Crystal record: TaNbC2 (Imm2)

This crystal was built from TaNbN2 (Imm2; itself made from NbN by substitution) by replacing N by C.

Method
We optimised the atoms and lattice with plane-wave PBE in VASP, keeping the symmetry. For comparison we relaxed it with the machine-learned potential PET-OMAD-S.

Computing times, on virtual CPUs of a shared server
Method | k-points | One run
PBE (VASP) | 13×13×13 | 3.3 min on 1 CPU
MS2 (VASP) | 13×13×13 | 5.1 min on 2 CPUs
PET-OMAD-S | n/a | under 1 s on 1 CPU
One run is the wall time to compute the 4-atom cell from scratch, at fixed geometry with those k-points, plus any analysis of its bands, orbitals and charges, which differs between methods.

The density of states is a broadened average over interpolated bands, and can be 20% or more from the value at the Fermi level itself. The formation energy's elemental references include diamond-cubic C. The Fermi velocity is from interpolated bands, which at times puts it 10 to 20% too low.

Properties
Property | Method and value
Formation energy (eV/atom) | PBE gives −0.218, PET-OMAD-S gives −0.258
Volume per atom (Å³) | PBE gives 11.63, PET-OMAD-S gives 11.32
Bulk modulus (GPa) | PET-OMAD-S gives 264
Density of states at E_F (states/eV per atom) | PBE gives 0.84
Mean Fermi velocity (10⁵ m/s) | PBE gives 3.1

It has no band gap in PBE, and the states at the Fermi level are mainly Nb d and Ta d.

Experiment
A sample of this composition has been made, with a cell that fits Fm-3m (Demirskyi et al., 2022).

Stability
At 0 K, PET-OMAD-S finds no imaginary vibration in a supercell of 32 atoms.

Structure
The crystal is orthorhombic (Imm2). Its primitive cell in JSON:
{"lattice_angstrom": [[-1.5271, 2.878, 2.6451], [1.5271, -2.878, 2.6451], [1.5271, 2.878, -2.6451]], "species": ["C", "C", "Nb", "Ta"], "fractional": [[0.5827, 0.3334, 0.2493], [0.0841, 0.3334, 0.7507], [0.6677, 0.6677, 0.0], [0.1655, 0.6655, 0.5]]}